Relaxed structures: NbVW2

The amount of Re in NbVW2 was varied, by putting it in place of one W atom (next to 4 V and 4 W) in cells of 32, 16 and 8 atoms. In each cell the atoms and the lattice relaxed.

NbVW2 (P2/m), relaxed in PBE:
{"group": "P2/m", "cell": {"a": 5.246, "b": 4.477, "c": 5.494, "beta": 99.67}, "sites": [["Nb", "2m", 0.2528, 0, 0.6298], ["V", "2m", 0.2466, 0, 0.1225], ["W", "1e", 0.5, 0.5, 0], ["W", "1h", 0.5, 0.5, 0.5], ["W", "2n", 0.0037, 0.5, 0.246]]}

Re substituting for W (next to 4 V and 4 W) in NbVW2 (P2/m), 6.25% Re, relaxed in PBE:
{"group": "C2/m", "cell": {"a": 13.828, "b": 8.951, "c": 10.479, "beta": 128.56}, "sites": [["Nb", "8j", 0.1851, 0.2499, 0.5615], ["Nb", "8j", 0.1851, 0.2499, 0.0614], ["Re", "2d", 0, 0.5, 0.5], ["V", "8j", 0.0608, 0.2517, 0.6866], ["V", "8j", 0.0616, 0.2501, 0.1882], ["W", "2a", 0, 0, 0], ["W", "2b", 0, 0.5, 0], ["W", "2c", 0, 0, 0.5], ["W", "4i", 0.1227, 0.5, 0.3718], ["W", "4i", 0.1229, 0.5, 0.8709], ["W", "4i", 0.123, 0, 0.3714], ["W", "4i", 0.1231, 0, 0.8715], ["W", "4i", 0.2492, 0.5, 0.749], ["W", "4i", 0.2497, 0, 0.75]]}

Re substituting for W (next to 4 V and 4 W) in NbVW2 (P2/m), 12.5% Re, relaxed in PBE:
{"group": "C2/m", "cell": {"a": 10.472, "b": 8.949, "c": 6.885, "beta": 128.36}, "sites": [["Nb", "8j", 0.0616, 0.25, 0.3703], ["Re", "2b", 0, 0.5, 0], ["V", "8j", 0.1871, 0.2511, 0.1222], ["W", "2a", 0, 0, 0], ["W", "4i", 0.1281, 0.5, 0.7544], ["W", "4i", 0.1288, 0, 0.7545], ["W", "4i", 0.2493, 0.5, 0.4988]]}

Re substituting for W (next to 4 V and 4 W) in NbVW2 (P2/m), 25% Re, relaxed in PBE:
8
Lattice="4.4685 0 0 0 -5.2299 0.0143 0 0.9268 -5.3843" pbc="T T T"
V 0 -4.302 -5.356
Re 2.234 -0.497 -4.708
V 0 -1.921 -4.045
W 2.234 -3.332 -3.379
Nb 0 0.454 -2.717
W 2.234 -0.96 -2.016
Nb 0 -2.374 -1.314
W 2.234 -3.818 -0.638
